TlNbO4 (P2/c)

TlNbO4 was built from InNbO4 (P2/c) by replacing In by Tl.

HSE06: hybrid DFT (our DFT code), gave the structure
G0W0@HSE06: many-body GW (VASP), at the HSE06 geometry
r2SCAN: meta-GGA DFT (our DFT code), relaxed for itself
HSE12s+SOC: hybrid DFT (our DFT code), relaxed for itself

Computing times, on virtual CPUs of a shared AMD EPYC server
Method | k-points | One run
HSE06 (our DFT code) | 5×4×5 | 82 s on 2 CPUs
r2SCAN (our DFT code) | 5×4×5 | 43 s on 1 CPU
mBJ (VASP) | 5×4×5 | not given
TASK (GPAW) | 5×4×5 | not given
HSE12s+SOC (our DFT code) | 3×3×3 | 4.3 min on 2 CPUs
G0W0@HSE06 (VASP) | 3×2×2 | not given
evGW0@r2SCAN (VASP) | 3×2×2 | not given
G0W0+BSE (VASP) | 5×4×5 | not given
One run is the wall time to compute the 12-atom cell from scratch, at fixed geometry with those k-points, plus any analysis of its bands, orbitals and charges, which differs between methods. Semilocal runs correct the energies, forces and stresses of HSE12s+SOC (our DFT code) for a coarse k-mesh, and a single run's time leaves them out. The time of a method with +BSE in its name includes its semilocal bands and screening, but not the run whose gap it borrows.

The G0W0@HSE06 k-mesh misses a band edge, which was reached by a step of 0.17 eV along the r2SCAN bands. HSE12s is a refit of the screened hybrid HSE06, with more exact exchange of half the range.

Band gap (eV): HSE06 gives 3.62, G0W0@HSE06 gives 3.97, r2SCAN gives 2.62, HSE12s+SOC gives 3.95
Formation energy (eV/atom): HSE06 gives −1.873, r2SCAN gives −2.040
Volume per atom (Å³): HSE06 gives 12.70, r2SCAN gives 12.83, HSE12s+SOC gives 12.47
Bulk modulus (GPa): HSE12s+SOC gives 169
Harmonic-mean electron mass (m_e): r2SCAN gives 0.882, HSE12s+SOC gives 0.844
Shear modulus (GPa): HSE12s+SOC gives 53
Debye temperature from elasticity (K): HSE12s+SOC gives 371

In HSE06 the gap is indirect. The self-consistent evGW0@r2SCAN in the program VASP gives a band gap of 3.69 eV. The machine-learned potential SevenNet-0+D3(BJ) disagrees on the shear modulus, giving 36 GPa. Excitons were added by the Bethe-Salpeter equation (G0W0+BSE, in VASP), on r2SCAN bands moved rigidly to the gap of G0W0@HSE06. The equation's k-mesh and limited bands can put its refractive index 5% off, or 10% near the absorption edge. Too narrow a borrowed gap puts the excitons too low by as much, and an index too high. In G0W0+BSE, the mean refractive index at 589 nm is 2.45.

At 0 K, HSE06 finds no imaginary vibration at the zone centre.

{"space_group": "P2/c (No. 13)", "abc_angstrom": [4.968, 5.901, 5.199], "angles": [90, 91.86, 90], "sites": [["O", "4g", 0.2462, 0.1243, 0.1044], ["O", "4g", 0.2924, 0.598, 0.0548], ["Nb", "2f", 0.5, 0.3234, 0.25], ["Tl", "2e", 0, 0.1929, 0.75]]}

Nb has 6 O at 1.87 to 2.16 Å; Tl has 6 O at 2.18 to 2.37 Å.